Computed properties of AuCu4NiSn2 (Amm2)

The starting structure is that of Cu3Sn (P6_3/mmc), with 1/6 of the Cu replaced by Au and 1/6 of the Cu replaced by Ni in one ordered arrangement.

We optimised the atoms and lattice with plane-wave PBEsol in VASP, keeping the symmetry. For comparison we relaxed it with the machine-learned potential SevenNet-0.

Computing times, on virtual CPUs of a shared AMD EPYC server
Method | k-points | One run
PBEsol (VASP) | 9×8×8 | 98 s on 6 CPUs
r2SCAN (VASP) | 9×8×8 | 3.9 min on 12 CPUs
SevenNet-0 | n/a | under 1 s on 1 CPU
One run is the wall time to compute the 8-atom cell from scratch, at fixed geometry with those k-points, plus any analysis of its bands, orbitals and charges, which differs between methods.

The properties listed below are for a state with no moment on Ni. The density of states is a broadened average over interpolated bands, and can be 20% or more from the value at the Fermi level itself.

Property | PBEsol | SevenNet-0
Formation energy (eV/atom) | −0.045 | −0.033
Volume per atom (Å³) | 14.46 | 15.03
Bulk modulus (GPa) | n/a | 125
Density of states at E_F (states/eV per atom) | 0.40 | n/a

It has no band gap in PBEsol.

At 0 K, SevenNet-0 finds no imaginary vibration in a supercell of 64 atoms.

data_AuCu4NiSn2
_symmetry_space_group_name_H-M 'Amm2'
_symmetry_Int_Tables_number 38
_cell_length_a 4.304
_cell_length_b 5.607
_cell_length_c 9.589
_cell_angle_alpha 90
_cell_angle_beta 90
_cell_angle_gamma 90
loop_
_atom_site_label
_atom_site_fract_x
_atom_site_fract_y
_atom_site_fract_z
Ni1 0.5 0 0.1651
Cu1 0.5 0.2605 0.4261
Cu2 0 0.2293 0.0795
Sn1 0.5 0 0.657
Sn2 0 0 0.3277
Au1 0 0 0.839